Relaxed structures: GaSb

Films of GaSb with (11-20) faces were cut to different thicknesses. Each has the bulk's composition, and bare surfaces. The in-plane lattice was held at the bulk's, and all atoms relaxed.

The (11-20) surface of GaSb (P63mc), 6.5 Å film, relaxed in PBEsol (GPAW):
12
Lattice="7.0949 0 0 0 7.4612 0 0 0 17.3078" pbc="T T F"
Sb 4.464 1.406 6.258
Sb 0.917 6.055 6.258
Ga 6.927 0.869 6.964
Ga 3.38 6.592 6.964
Ga 3.699 2.319 8.654
Sb 1.012 2.551 8.654
Sb 4.56 4.91 8.654
Ga 0.152 5.143 8.654
Ga 6.927 0.869 10.344
Ga 3.38 6.592 10.344
Sb 4.464 1.406 11.05
Sb 0.917 6.055 11.05

The (11-20) surface of GaSb (P63mc), 8.6 Å film, relaxed in PBEsol (GPAW):
16
Lattice="7.0949 0 0 0 7.4612 0 0 0 19.4616" pbc="T T F"
Sb 4.455 1.362 6.249
Sb 0.908 6.099 6.249
Ga 6.885 0.853 7.054
Ga 3.338 6.608 7.054
Ga 3.646 2.403 8.555
Ga 0.099 5.058 8.555
Sb 0.978 2.531 8.689
Sb 4.525 4.93 8.689
Sb 4.525 1.199 10.773
Sb 0.978 6.262 10.773
Ga 0.099 1.327 10.907
Ga 3.646 6.134 10.907
Ga 3.338 2.878 12.408
Ga 6.885 4.584 12.408
Sb 0.908 2.369 13.213
Sb 4.455 5.093 13.213

The (11-20) surface of GaSb (P63mc), 10.8 Å film, relaxed in PBEsol (GPAW):
20
Lattice="7.0949 0 0 0 7.4612 0 0 0 21.6155" pbc="T T F"
Sb 4.433 1.378 6.272
Sb 0.886 6.084 6.272
Ga 6.867 0.847 7.039
Ga 3.319 6.614 7.039
Ga 3.627 2.403 8.585
Ga 0.08 5.059 8.585
Sb 0.965 2.538 8.651
Sb 4.512 4.923 8.651
Sb 4.506 1.241 10.808
Ga 0.076 1.262 10.808
Sb 0.958 6.22 10.808
Ga 3.623 6.199 10.808
Ga 3.627 2.403 13.03
Sb 0.965 2.538 12.965
Sb 4.512 4.923 12.965
Ga 0.08 5.059 13.03
Ga 6.867 0.847 14.576
Ga 3.319 6.614 14.576
Sb 4.433 1.378 15.344
Sb 0.886 6.084 15.344

The (11-20) surface of GaSb (P63mc), 12.9 Å film, relaxed in PBEsol (GPAW):
24
Lattice="7.0949 0 0 0 7.4612 0 0 0 23.7694" pbc="T T F"
Sb 4.429 1.368 6.262
Sb 0.882 6.093 6.262
Ga 6.864 0.854 7.044
Ga 3.316 6.608 7.044
Ga 3.612 2.413 8.561
Ga 0.065 5.048 8.561
Sb 0.951 2.534 8.674
Sb 4.498 4.928 8.674
Sb 4.49 1.239 10.774
Ga 0.054 1.257 10.834
Sb 0.943 6.222 10.774
Ga 3.601 6.205 10.834
Ga 3.601 2.474 12.936
Ga 0.054 4.987 12.936
Sb 0.943 2.492 12.995
Sb 4.49 4.97 12.995
Sb 4.498 1.197 15.095
Sb 0.951 6.264 15.095
Ga 0.065 1.318 15.209
Ga 3.612 6.143 15.209
Ga 3.316 2.877 16.726
Ga 6.864 4.584 16.726
Sb 0.882 2.363 17.508
Sb 4.429 5.098 17.508
